Crystal record: BaMn4Sb12 (Im-3)

The starting structure is that of BaFe4Sb12 (Im-3), with Fe replaced by Mn.

Method
VASP relaxed the atoms and the lattice in PBE, with PBE PAW potentials (Mn_pv, Sb, Ba_sv_GW), a 520 eV cutoff, Gaussian smearing of 0.1 eV and 4×4×4 k-points along the computed cell's own vectors. The spins are collinear and spin–orbit coupling is left out, so no moment has an orbital part. An atom's moment is the part within a sphere round it, so the atoms' moments needn't add up to the cell's. In a test, such moments on V to Ni lay typically 0.2 to 0.4 μB from measured ordered moments. In a test, a search of spin orders like the one below ended with antiparallel spins for three in four known antiferromagnets, and with parallel ones for seven in eight ferromagnets.

Computing times, on virtual CPUs of a shared Intel Xeon server
Method | k-points | Work | Runs | Total CPU time
PBE (VASP) | 4×4×4 | 1 cell of 17 atoms, relaxed | 5 | 79 min
A total includes any relaxation, mostly from another method's geometry, and further runs for band edges, spin states, other properties or references, whose cells and meshes can differ.

The PBE formation energy is against the pure elements, each relaxed by the same method, and has no fitted corrections. In a test on known compounds, such values lay typically 0.05 eV per atom from measured enthalpies, and over 0.18 in one case of ten. It doesn't show whether the crystal is stable against other compounds.

Structure
The crystal is cubic (Im-3). Its 17-atom cell in extended XYZ format, in Å:
17
Lattice="-4.6942 4.6942 4.6942 4.6942 -4.6942 4.6942 4.6942 4.6942 -4.6942" pbc="T T T"
Mn 2.347 2.347 -2.347
Mn -2.347 2.347 2.347
Mn 2.347 -2.347 2.347
Mn 2.347 2.347 2.347
Sb 3.183 4.694 -1.514
Sb 1.512 0 6.208
Sb 3.183 4.694 1.514
Sb 1.512 0 3.18
Sb 4.694 -1.514 3.183
Sb 0 6.208 1.512
Sb 4.694 1.514 3.183
Sb 0 3.18 1.512
Sb -1.514 3.183 4.694
Sb 6.208 1.512 0
Sb 1.514 3.183 4.694
Sb 3.18 1.512 0
Ba 0 0 0

Spin moments in μB, in the same order of atoms:
PBE: 1.87 1.87 1.87 1.87 −0.07 −0.07 −0.07 −0.07 −0.07 −0.07 −0.07 −0.07 −0.07 −0.07 −0.07 −0.07 −0.04

Results
Net spin moment of the 17-atom cell: PBE gives 5.99 μB
Formation energy: PBE gives −0.132 eV/atom
Volume: PBE gives 24.34 Å³ per atom

In PBE the state given has parallel spins, and no gap or one of under 0.1 eV. Its spins started with sizes of 4 μB on Mn. The crystal was first relaxed from a start with parallel spins, and two other patterns of signs were then tried at that geometry. The first state is the one given. The nearest other had antiparallel spins that don't cancel, with a net moment of 3.44 μB for this cell, and lay 11 meV per atom of Mn above it. An order that wasn't tried may lie lower. The relaxation kept the symmetry of the atoms and their starting spins. Any distortions of under 0.02 Å were then averaged out.